Relaxed structures: Fe3Pt

In Fe3Pt, one Fe atom in 24 was replaced by Cr, Co or Cu. All runs used one cell of 32 atoms, in which the atoms and the lattice relaxed.

Cr substituting for Fe in Fe3Pt (Pm-3m), 1 in 24, spin-polarized, relaxed in PBEsol (doubtful):
{"group": "P4/mmm", "cell": {"a": 7.332, "c": 7.339}, "sites": [["Cr", "1a", 0, 0, 0], ["Fe", "1b", 0, 0, 0.5], ["Fe", "1c", 0.5, 0.5, 0], ["Fe", "1d", 0.5, 0.5, 0.5], ["Fe", "2e", 0, 0.5, 0.5], ["Fe", "2f", 0, 0.5, 0], ["Fe", "8s", 0, 0.2451, 0.2491], ["Fe", "8t", 0.246, 0.5, 0.25], ["Pt", "4j", 0.249, 0.249, 0], ["Pt", "4k", 0.249, 0.249, 0.5]]}

Cr substituting for Fe in Fe3Pt (Pm-3m), 1 in 24, spin-polarized, relaxed in r2SCAN (doubtful):
{"group": "P4/mmm", "cell": {"a": 7.291, "c": 7.935}, "sites": [["Cr", "1a", 0, 0, 0], ["Fe", "1b", 0, 0, 0.5], ["Fe", "1c", 0.5, 0.5, 0], ["Fe", "1d", 0.5, 0.5, 0.5], ["Fe", "2e", 0, 0.5, 0.5], ["Fe", "2f", 0, 0.5, 0], ["Fe", "8s", 0, 0.253, 0.2512], ["Fe", "8t", 0.2519, 0.5, 0.2506], ["Pt", "4j", 0.2512, 0.2512, 0], ["Pt", "4k", 0.2503, 0.2503, 0.5]]}

Co substituting for Fe in Fe3Pt (Pm-3m), 1 in 24, spin-polarized, relaxed in PBEsol:
{"group": "P4/mmm", "cell": {"a": 7.347, "c": 7.332}, "sites": [["Co", "1a", 0, 0, 0], ["Fe", "1b", 0, 0, 0.5], ["Fe", "1c", 0.5, 0.5, 0], ["Fe", "1d", 0.5, 0.5, 0.5], ["Fe", "2e", 0, 0.5, 0.5], ["Fe", "2f", 0, 0.5, 0], ["Fe", "8s", 0, 0.2449, 0.2467], ["Fe", "8t", 0.2463, 0.5, 0.2509], ["Pt", "4j", 0.2502, 0.2502, 0], ["Pt", "4k", 0.2485, 0.2485, 0.5]]}

Cu substituting for Fe in Fe3Pt (Pm-3m), 1 in 24, spin-polarized, relaxed in PBEsol:
{"group": "P4/mmm", "cell": {"a": 7.327, "c": 7.381}, "sites": [["Cu", "1a", 0, 0, 0], ["Fe", "1b", 0, 0, 0.5], ["Fe", "1c", 0.5, 0.5, 0], ["Fe", "1d", 0.5, 0.5, 0.5], ["Fe", "2e", 0, 0.5, 0.5], ["Fe", "2f", 0, 0.5, 0], ["Fe", "8s", 0, 0.2491, 0.2487], ["Fe", "8t", 0.2488, 0.5, 0.2511], ["Pt", "4j", 0.25, 0.25, 0], ["Pt", "4k", 0.249, 0.249, 0.5]]}

Cu substituting for Fe in Fe3Pt (Pm-3m), 1 in 24, spin-polarized, relaxed in r2SCAN (doubtful: the cells may differ in a second way, such as a distortion that only some of them made, so their differences needn't come from the stated change):
{"group": "P4/mmm", "cell": {"a": 7.334, "c": 7.795}, "sites": [["Cu", "1a", 0, 0, 0], ["Fe", "1b", 0, 0, 0.5], ["Fe", "1c", 0.5, 0.5, 0], ["Fe", "1d", 0.5, 0.5, 0.5], ["Fe", "2e", 0, 0.5, 0.5], ["Fe", "2f", 0, 0.5, 0], ["Fe", "8s", 0, 0.2458, 0.2469], ["Fe", "8t", 0.2445, 0.5, 0.2516], ["Pt", "4j", 0.2487, 0.2487, 0], ["Pt", "4k", 0.248, 0.248, 0.5]]}
